BaIrTe (P-6m2)

BaIrTe was derived from BaPtTe (P-6m2) by replacing Pt by Ir.

How was it computed?
Structure relaxed by r2SCAN in our DFT code. Relaxed separately: PBEsol (our DFT code).

Computing times, on virtual CPUs of a shared AMD EPYC server
Method | k-points | One run
r2SCAN (our DFT code) | 9×9×8 | 34 s on 1 CPU
r2SCAN (VASP) | 9×9×8 | not given
PBEsol (our DFT code) | 9×9×8 | 22 s on 1 CPU
r2SCAN+rVV10 (VASP) | 9×9×8 | not given
HSE06 (our DFT code) | 7×7×7 | 54 s on 2 CPUs
RPA@r2SCAN (VASP) | n/a | not given
One run is the wall time to compute the 3-atom cell from scratch, at fixed geometry with those k-points, plus any analysis of its bands, orbitals and charges, which differs between methods. The RPA's time for a cell covers about twenty starts of its program, on the primitive cell and several k-meshes, which count as one run.

The plasma energy is the unscreened one, from the bands' slopes on the Fermi surface, which was sampled on a fine grid of its own, and not on the k-mesh. It is not the plasmon's energy, which is shifted by transitions between bands. Among metals that have been measured, Drude fits to optical data mostly come within 10% of such values for simple and noble metals. They are up to about 40% lower for transition metals and their compounds, and lower still for strongly correlated ones. The mean over directions is a root mean square, and can be far from the value in any one direction: here the values in the basal plane and along c differ by a factor of up to 4.0. Spin-orbit coupling can matter with Ir: in tests on metals with 5d elements, it lowered the plasma energy by 5% typically and 17% at most. The product ρλ of resistivity and mean free path follows from the Fermi surface alone, which was sampled on a fine grid of its own, and not on the k-mesh. It assumes one mean free path λ for all electrons, and gives neither ρ nor λ by itself. The smaller it is, the less resistivity a thin film's or wire's surfaces add. As a guide to real films it is rough: among metals that have been measured, fits to resistivity against thickness match it for some, and are larger for most, at times tenfold. The mean over directions is a harmonic one, and can be far from the value in any one direction: here the values in the basal plane and along c differ by a factor of up to 6.2. Spin-orbit coupling can matter with Ir: in tests on W and Pt, it raised ρλ by 10 to 25%.

Where are the atoms?
{"space_group": "P-6m2 (No. 187)", "abc_angstrom": [4.508, 4.508, 4.903], "angles": [90, 90, 120], "sites": [["Te", "1f", 0.6667, 0.3333, 0.5], ["Ba", "1a", 0, 0, 0], ["Ir", "1d", 0.3333, 0.6667, 0.5]]}

What does the calculation predict?
Method | Formation energy (eV/atom) | Volume per atom (Å³) | Drude plasma energy (mean over directions), in eV | Resistivity times mean free path, ρλ (mean over directions), in 10⁻¹⁶ Ω m²
r2SCAN | −0.789 | 28.76 | 3.99 | 17.1
PBEsol | −0.634 | 27.76 | 3.96 | 16.3

It has no band gap in r2SCAN, and the states at the Fermi level are mainly Ir d. It has none in HSE06 either.

What is known of its stability?
At 0 K, PBEsol finds an imaginary vibration in a supercell of 81 atoms, which may only come from too few k-points, though local-orbital LDA in the program SIESTA finds no imaginary vibration at the zone centre. The RPA's numerical error is about 5 meV per atom in a crystal with a clear gap and 15 in one without, or at times three times that, so it doesn't resolve smaller differences. In RPA@r2SCAN (VASP), at the r2SCAN geometry, this crystal's formation energy from the elements is −0.732 eV/atom.